Relaxed structures: SiP

Sheets with different numbers of (0001) layers were taken from layered SiP, stacked as in the bulk. Each sheet stands free in vacuum, and its atoms and in-plane lattice relaxed.

SiP (R3m), relaxed in HSE06+D3 (VASP):
{"group": "R3m", "cell": {"a": 3.498, "c": 23.365}, "sites": [["P", "3a", 0, 0, 0.5265], ["P", "3a", 0, 0, 0.7128], ["Si", "3a", 0, 0, 0.0034], ["Si", "3a", 0, 0, 0.9025]]}

SiP (R3m), relaxed in PBEsol+D3(BJ) (GPAW) (doubtful: it relaxed to a cell whose proportions differ from the given one's by over 8%):
{"group": "R3m", "cell": {"a": 3.486, "c": 21.196}, "sites": [["P", "3a", 0, 0, 0.5163], ["P", "3a", 0, 0, 0.7229], ["Si", "3a", 0, 0, 0.0084], ["Si", "3a", 0, 0, 0.8978]]}

A sheet of SiP (R3m), 1 layer, relaxed in HSE06+D3 (VASP):
4
Lattice="3.4994 0 0 -1.7497 3.0306 0 0 0 17.4101" pbc="T T F"
P 1.75 1.01 6.526
Si 0 2.02 7.525
Si 0 2.02 9.886
P 1.75 1.01 10.885

A sheet of SiP (R3m), 1 layer, relaxed in rVV10 (VASP):
4
Lattice="3.5492 0 0 -1.7746 3.0737 0 0 0 17.4101" pbc="T T F"
P 1.775 1.025 6.497
Si 0 2.049 7.513
Si 0 2.049 9.898
P 1.775 1.025 10.914

A sheet of SiP (R3m), 1 layer, relaxed in r2SCAN+D3(BJ) (our DFT code):
4
Lattice="3.5074 0 0 -1.7537 3.0375 0 0 0 17.4101" pbc="T T F"
P 1.754 1.013 6.525
Si 0 2.025 7.525
Si 0 2.025 9.886
P 1.754 1.013 10.886

A sheet of SiP (R3m), 1 layer, relaxed in PBEsol+D3(BJ) (GPAW):
4
Lattice="3.4785 0 0 -1.7392 3.0124 0 0 0 17.4101" pbc="T T F"
P 1.739 1.004 6.501
Si 0 2.008 7.529
Si 0 2.008 9.882
P 1.739 1.004 10.91

A sheet of SiP (R3m), 2 layers, relaxed in HSE06+D3 (VASP):
8
Lattice="3.4982 0 0 -1.7491 3.0295 0 0 0 25.0754" pbc="T T F"
P 1.749 1.01 6.445
Si 0 2.02 7.445
Si 0 2.02 9.804
P 1.749 1.01 10.802
P 0 0 14.274
Si 1.749 1.01 15.272
Si 1.749 1.01 17.631
P 0 0 18.631

A sheet of SiP (R3m), 2 layers, relaxed in rVV10 (VASP):
8
Lattice="3.5522 0 0 -1.7761 3.0763 0 0 0 25.0754" pbc="T T F"
P 1.776 1.025 6.499
Si 0 2.051 7.513
Si 0 2.051 9.898
P 1.776 1.025 10.912
P 0 0 14.164
Si 1.776 1.025 15.178
Si 1.776 1.025 17.563
P 0 0 18.577

A sheet of SiP (R3m), 2 layers, relaxed in r2SCAN+D3(BJ) (our DFT code):
8
Lattice="3.5077 0 0 -1.7538 3.0377 0 0 0 25.0754" pbc="T T F"
P 1.754 1.013 6.537
Si 0 2.025 7.536
Si 0 2.025 9.896
P 1.754 1.013 10.893
P 0 0 14.182
Si 1.754 1.013 15.181
Si 1.754 1.013 17.54
P 0 0 18.54

A sheet of SiP (R3m), 2 layers, relaxed in PBEsol+D3(BJ) (GPAW):
8
Lattice="3.4793 0 0 -1.7396 3.0131 0 0 0 25.0754" pbc="T T F"
P 1.74 1.004 6.74
Si 0 2.009 7.767
Si 0 2.009 10.116
P 1.74 1.004 11.141
P 0 0 13.933
Si 1.74 1.004 14.961
Si 1.74 1.004 17.309
P 0 0 18.337

A sheet of SiP (R3m), 4 layers, relaxed in HSE06+D3 (VASP):
16
Lattice="3.4984 0 0 -1.7492 3.0297 0 0 0 40.4059" pbc="T T F"
P 1.749 1.01 6.307
Si 0 2.02 7.306
Si 0 2.02 9.666
P 1.749 1.01 10.663
P 0 0 14.127
Si 1.749 1.01 15.124
Si 1.749 1.01 17.482
P 0 0 18.479
P 0 2.02 21.928
Si 0 0 22.925
Si 0 0 25.283
P 0 2.02 26.28
P 1.749 1.01 29.744
Si 0 2.02 30.741
Si 0 2.02 33.1
P 1.749 1.01 34.1

A sheet of SiP (R3m), 4 layers, relaxed in rVV10 (VASP):
16
Lattice="3.5537 0 0 -1.7769 3.0776 0 0 0 40.4059" pbc="T T F"
P 1.777 1.026 6.501
Si 0 2.052 7.514
Si 0 2.052 9.899
P 1.777 1.026 10.912
P 0 0 14.166
Si 1.777 1.026 15.18
Si 1.777 1.026 17.564
P 0 0 18.577
P 0 2.052 21.829
Si 0 0 22.843
Si 0 0 25.226
P 0 2.052 26.239
P 1.777 1.026 29.494
Si 0 2.052 30.508
Si 0 2.052 32.893
P 1.777 1.026 33.906

A sheet of SiP (R3m), 4 layers, relaxed in r2SCAN+D3(BJ) (our DFT code):
16
Lattice="3.5075 0 0 -1.7537 3.0376 0 0 0 40.4059" pbc="T T F"
P 1.754 1.013 6.536
Si 0 2.025 7.536
Si 0 2.025 9.896
P 1.754 1.013 10.893
P 0 0 14.194
Si 1.754 1.013 15.192
Si 1.754 1.013 17.55
P 0 0 18.547
P 0 2.025 21.858
Si 0 0 22.856
Si 0 0 25.215
P 0 2.025 26.212
P 1.754 1.013 29.514
Si 0 2.025 30.512
Si 0 2.025 32.871
P 1.754 1.013 33.871
